Relaxed structures: CsCl

Biaxial strain was applied to CsCl in the (001) plane. Positive strain is tensile. The atoms and the rest of the lattice relaxed, so that the only stress is the imposed one.

CsCl (Pm-3m), -1.5% biaxial strain in the (001) plane, relaxed in PBEsol (VASP):
{"group": "P4/mmm", "cell": {"a": 4.01, "c": 4.103}, "sites": [["Cl", "1d", 0.5, 0.5, 0.5], ["Cs", "1a", 0, 0, 0]]}

CsCl (Pm-3m), -1.5% biaxial strain in the (001) plane, relaxed in PBE (Quantum ESPRESSO):
{"group": "P4/mmm", "cell": {"a": 4.138, "c": 4.225}, "sites": [["Cl", "1d", 0.5, 0.5, 0.5], ["Cs", "1a", 0, 0, 0]]}

CsCl (Pm-3m), -1.5% biaxial strain in the (001) plane, relaxed in AM05 (SIESTA):
{"group": "P4/mmm", "cell": {"a": 4.066, "c": 4.152}, "sites": [["Cl", "1d", 0.5, 0.5, 0.5], ["Cs", "1a", 0, 0, 0]]}

CsCl (Pm-3m), -0.75% biaxial strain in the (001) plane, relaxed in PBEsol (VASP):
{"group": "P4/mmm", "cell": {"a": 4.041, "c": 4.087}, "sites": [["Cl", "1d", 0.5, 0.5, 0.5], ["Cs", "1a", 0, 0, 0]]}

CsCl (Pm-3m), -0.75% biaxial strain in the (001) plane, relaxed in PBE (Quantum ESPRESSO):
{"group": "P4/mmm", "cell": {"a": 4.17, "c": 4.212}, "sites": [["Cl", "1d", 0.5, 0.5, 0.5], ["Cs", "1a", 0, 0, 0]]}

CsCl (Pm-3m), -0.75% biaxial strain in the (001) plane, relaxed in AM05 (SIESTA):
{"group": "P4/mmm", "cell": {"a": 4.097, "c": 4.139}, "sites": [["Cl", "1d", 0.5, 0.5, 0.5], ["Cs", "1a", 0, 0, 0]]}

CsCl (Pm-3m), +0.75% biaxial strain in the (001) plane, relaxed in PBEsol (VASP):
{"group": "P4/mmm", "cell": {"a": 4.102, "c": 4.057}, "sites": [["Cl", "1d", 0.5, 0.5, 0.5], ["Cs", "1a", 0, 0, 0]]}

CsCl (Pm-3m), +0.75% biaxial strain in the (001) plane, relaxed in PBE (Quantum ESPRESSO):
{"group": "P4/mmm", "cell": {"a": 4.233, "c": 4.191}, "sites": [["Cl", "1d", 0.5, 0.5, 0.5], ["Cs", "1a", 0, 0, 0]]}

CsCl (Pm-3m), +0.75% biaxial strain in the (001) plane, relaxed in AM05 (SIESTA):
{"group": "P4/mmm", "cell": {"a": 4.159, "c": 4.116}, "sites": [["Cl", "1d", 0.5, 0.5, 0.5], ["Cs", "1a", 0, 0, 0]]}

CsCl (Pm-3m), +1.5% biaxial strain in the (001) plane, relaxed in PBEsol (VASP):
{"group": "P4/mmm", "cell": {"a": 4.132, "c": 4.044}, "sites": [["Cl", "1d", 0.5, 0.5, 0.5], ["Cs", "1a", 0, 0, 0]]}

CsCl (Pm-3m), +1.5% biaxial strain in the (001) plane, relaxed in AM05 (SIESTA):
{"group": "P4/mmm", "cell": {"a": 4.19, "c": 4.105}, "sites": [["Cl", "1d", 0.5, 0.5, 0.5], ["Cs", "1a", 0, 0, 0]]}

CsCl (Pm-3m), +1.5% biaxial strain in the (001) plane, other dimensions held, relaxed in PBEsol (VASP):
{"group": "P4/mmm", "cell": {"a": 4.132, "c": 4.071}, "sites": [["Cl", "1d", 0.5, 0.5, 0.5], ["Cs", "1a", 0, 0, 0]]}

CsCl (Pm-3m), +1.5% biaxial strain in the (001) plane, other dimensions held, relaxed in AM05 (SIESTA):
{"group": "P4/mmm", "cell": {"a": 4.19, "c": 4.128}, "sites": [["Cl", "1d", 0.5, 0.5, 0.5], ["Cs", "1a", 0, 0, 0]]}
